Relaxed structures: InGa6P4Sb3

A uniaxial stress strained InGa6P4Sb3 along [010]. Positive strain is tensile. Indices refer to the conventional cell of the ordered crystal (Cm). The atoms and the rest of the lattice relaxed, so that the only stress is the imposed one.

InGa6P4Sb3 (Cm), relaxed in WC (GPAW):
{"group": "Cm", "cell": {"a": 13.647, "b": 4.094, "c": 12.254, "beta": 95.54}, "sites": [["Ga", "2a", 0.0144, 0, 0.0177], ["Ga", "2a", 0.0631, 0.5, 0.2955], ["Ga", "2a", 0.1302, 0, 0.5716], ["Ga", "2a", 0.1992, 0.5, 0.846], ["Ga", "2a", 0.366, 0.5, 0.4278], ["Ga", "2a", 0.4377, 0, 0.7214], ["In", "2a", 0.2932, 0, 0.1156], ["P", "2a", 0.0343, 0, 0.3958], ["P", "2a", 0.102, 0.5, 0.6721], ["P", "2a", 0.1711, 0, 0.9453], ["P", "2a", 0.4798, 0, 0.1139], ["Sb", "2a", 0.2469, 0.5, 0.2492], ["Sb", "2a", 0.3194, 0, 0.5413], ["Sb", "2a", 0.3929, 0.5, 0.8367]]}

InGa6P4Sb3 (Cm), +0.5% uniaxial strain along [010], relaxed in r2SCAN (VASP):
{"group": "Cm", "cell": {"a": 13.653, "b": 4.111, "c": 12.227, "beta": 95.42}, "sites": [["Ga", "2a", 0.0147, 0, 0.0178], ["Ga", "2a", 0.0628, 0.5, 0.2954], ["Ga", "2a", 0.1296, 0, 0.5714], ["Ga", "2a", 0.1981, 0.5, 0.8457], ["Ga", "2a", 0.3671, 0.5, 0.4285], ["Ga", "2a", 0.4383, 0, 0.7213], ["In", "2a", 0.2931, 0, 0.1159], ["P", "2a", 0.034, 0, 0.3958], ["P", "2a", 0.1015, 0.5, 0.672], ["P", "2a", 0.1703, 0, 0.9445], ["P", "2a", 0.4809, 0, 0.1138], ["Sb", "2a", 0.2473, 0.5, 0.2503], ["Sb", "2a", 0.3196, 0, 0.5414], ["Sb", "2a", 0.3927, 0.5, 0.8362]]}

InGa6P4Sb3 (Cm), +0.5% uniaxial strain along [010], relaxed in PBEsol (VASP):
{"group": "Cm", "cell": {"a": 13.599, "b": 4.098, "c": 12.177, "beta": 95.41}, "sites": [["Ga", "2a", 0.0152, 0, 0.0187], ["Ga", "2a", 0.0625, 0.5, 0.2958], ["Ga", "2a", 0.1293, 0, 0.5717], ["Ga", "2a", 0.198, 0.5, 0.8455], ["Ga", "2a", 0.3669, 0.5, 0.428], ["Ga", "2a", 0.4383, 0, 0.7219], ["In", "2a", 0.2934, 0, 0.1148], ["P", "2a", 0.0343, 0, 0.3958], ["P", "2a", 0.1015, 0.5, 0.6717], ["P", "2a", 0.1703, 0, 0.9439], ["P", "2a", 0.4811, 0, 0.1141], ["Sb", "2a", 0.247, 0.5, 0.2494], ["Sb", "2a", 0.3194, 0, 0.5414], ["Sb", "2a", 0.3927, 0.5, 0.8373]]}

InGa6P4Sb3 (Cm), +1% uniaxial strain along [010], relaxed in r2SCAN (VASP):
{"group": "Cm", "cell": {"a": 13.647, "b": 4.132, "c": 12.204, "beta": 95.33}, "sites": [["Ga", "2a", 0.0147, 0, 0.0179], ["Ga", "2a", 0.0628, 0.5, 0.2954], ["Ga", "2a", 0.1296, 0, 0.5715], ["Ga", "2a", 0.198, 0.5, 0.8458], ["Ga", "2a", 0.367, 0.5, 0.4287], ["Ga", "2a", 0.4382, 0, 0.7216], ["In", "2a", 0.2931, 0, 0.116], ["P", "2a", 0.0341, 0, 0.3957], ["P", "2a", 0.1015, 0.5, 0.6719], ["P", "2a", 0.1704, 0, 0.9444], ["P", "2a", 0.4809, 0, 0.1137], ["Sb", "2a", 0.2474, 0.5, 0.2501], ["Sb", "2a", 0.3197, 0, 0.5412], ["Sb", "2a", 0.3927, 0.5, 0.8361]]}

InGa6P4Sb3 (Cm), +1% uniaxial strain along [010], relaxed in PBEsol (VASP):
{"group": "Cm", "cell": {"a": 13.592, "b": 4.118, "c": 12.152, "beta": 95.32}, "sites": [["Ga", "2a", 0.0152, 0, 0.0189], ["Ga", "2a", 0.0625, 0.5, 0.2959], ["Ga", "2a", 0.1293, 0, 0.5718], ["Ga", "2a", 0.198, 0.5, 0.8456], ["Ga", "2a", 0.3669, 0.5, 0.4282], ["Ga", "2a", 0.4383, 0, 0.7221], ["In", "2a", 0.2933, 0, 0.1149], ["P", "2a", 0.0343, 0, 0.3957], ["P", "2a", 0.1015, 0.5, 0.6716], ["P", "2a", 0.1704, 0, 0.9437], ["P", "2a", 0.4811, 0, 0.1139], ["Sb", "2a", 0.2471, 0.5, 0.2492], ["Sb", "2a", 0.3194, 0, 0.5413], ["Sb", "2a", 0.3927, 0.5, 0.8372]]}

InGa6P4Sb3 (Cm), +1.5% uniaxial strain along [010], relaxed in r2SCAN (VASP):
{"group": "Cm", "cell": {"a": 13.641, "b": 4.152, "c": 12.181, "beta": 95.24}, "sites": [["Ga", "2a", 0.0146, 0, 0.018], ["Ga", "2a", 0.0627, 0.5, 0.2955], ["Ga", "2a", 0.1296, 0, 0.5716], ["Ga", "2a", 0.198, 0.5, 0.8458], ["Ga", "2a", 0.367, 0.5, 0.4289], ["Ga", "2a", 0.4381, 0, 0.7218], ["In", "2a", 0.293, 0, 0.1162], ["P", "2a", 0.0341, 0, 0.3956], ["P", "2a", 0.1016, 0.5, 0.6718], ["P", "2a", 0.1704, 0, 0.9442], ["P", "2a", 0.4809, 0, 0.1135], ["Sb", "2a", 0.2475, 0.5, 0.2499], ["Sb", "2a", 0.3198, 0, 0.5411], ["Sb", "2a", 0.3927, 0.5, 0.836]]}

InGa6P4Sb3 (Cm), +1.5% uniaxial strain along [010], relaxed in PBEsol (VASP):
{"group": "Cm", "cell": {"a": 13.585, "b": 4.138, "c": 12.127, "beta": 95.23}, "sites": [["Ga", "2a", 0.0153, 0, 0.019], ["Ga", "2a", 0.0624, 0.5, 0.296], ["Ga", "2a", 0.1292, 0, 0.5719], ["Ga", "2a", 0.1979, 0.5, 0.8456], ["Ga", "2a", 0.3668, 0.5, 0.4285], ["Ga", "2a", 0.4382, 0, 0.7224], ["In", "2a", 0.2933, 0, 0.1151], ["P", "2a", 0.0343, 0, 0.3956], ["P", "2a", 0.1016, 0.5, 0.6714], ["P", "2a", 0.1705, 0, 0.9435], ["P", "2a", 0.4811, 0, 0.1138], ["Sb", "2a", 0.2472, 0.5, 0.249], ["Sb", "2a", 0.3195, 0, 0.5412], ["Sb", "2a", 0.3928, 0.5, 0.8371]]}

InGa6P4Sb3 (Cm), +1.5% uniaxial strain along [010], relaxed in WC (GPAW):
{"group": "Cm", "cell": {"a": 13.622, "b": 4.155, "c": 12.173, "beta": 95.25}, "sites": [["Ga", "2a", 0.0144, 0, 0.0182], ["Ga", "2a", 0.063, 0.5, 0.2957], ["Ga", "2a", 0.13, 0, 0.5719], ["Ga", "2a", 0.199, 0.5, 0.8462], ["Ga", "2a", 0.3657, 0.5, 0.4285], ["Ga", "2a", 0.4375, 0, 0.7223], ["In", "2a", 0.2929, 0, 0.1161], ["P", "2a", 0.0344, 0, 0.3953], ["P", "2a", 0.102, 0.5, 0.6716], ["P", "2a", 0.1713, 0, 0.9447], ["P", "2a", 0.48, 0, 0.1134], ["Sb", "2a", 0.2472, 0.5, 0.2486], ["Sb", "2a", 0.3196, 0, 0.541], ["Sb", "2a", 0.393, 0.5, 0.8365]]}

InGa6P4Sb3 (Cm), +1.5% uniaxial strain along [010], other dimensions held, relaxed in r2SCAN (VASP):
{"group": "Cm", "cell": {"a": 13.658, "b": 4.152, "c": 12.249, "beta": 95.51}, "sites": [["Ga", "2a", 0.0147, 0, 0.0178], ["Ga", "2a", 0.0627, 0.5, 0.2954], ["Ga", "2a", 0.1296, 0, 0.5717], ["Ga", "2a", 0.1981, 0.5, 0.846], ["Ga", "2a", 0.3669, 0.5, 0.4288], ["Ga", "2a", 0.4381, 0, 0.7215], ["In", "2a", 0.293, 0, 0.1166], ["P", "2a", 0.034, 0, 0.3957], ["P", "2a", 0.1016, 0.5, 0.672], ["P", "2a", 0.1705, 0, 0.9445], ["P", "2a", 0.4809, 0, 0.1135], ["Sb", "2a", 0.2474, 0.5, 0.25], ["Sb", "2a", 0.3198, 0, 0.5409], ["Sb", "2a", 0.3929, 0.5, 0.8357]]}

InGa6P4Sb3 (Cm), +1.5% uniaxial strain along [010], other dimensions held, relaxed in PBEsol (VASP):
{"group": "Cm", "cell": {"a": 13.608, "b": 4.138, "c": 12.204, "beta": 95.51}, "sites": [["Ga", "2a", 0.0151, 0, 0.0187], ["Ga", "2a", 0.0623, 0.5, 0.2958], ["Ga", "2a", 0.1293, 0, 0.572], ["Ga", "2a", 0.198, 0.5, 0.8459], ["Ga", "2a", 0.3668, 0.5, 0.4284], ["Ga", "2a", 0.4383, 0, 0.722], ["In", "2a", 0.2932, 0, 0.1155], ["P", "2a", 0.0343, 0, 0.3956], ["P", "2a", 0.1016, 0.5, 0.6717], ["P", "2a", 0.1704, 0, 0.9439], ["P", "2a", 0.4811, 0, 0.1137], ["Sb", "2a", 0.2471, 0.5, 0.2491], ["Sb", "2a", 0.3196, 0, 0.541], ["Sb", "2a", 0.3929, 0.5, 0.8366]]}
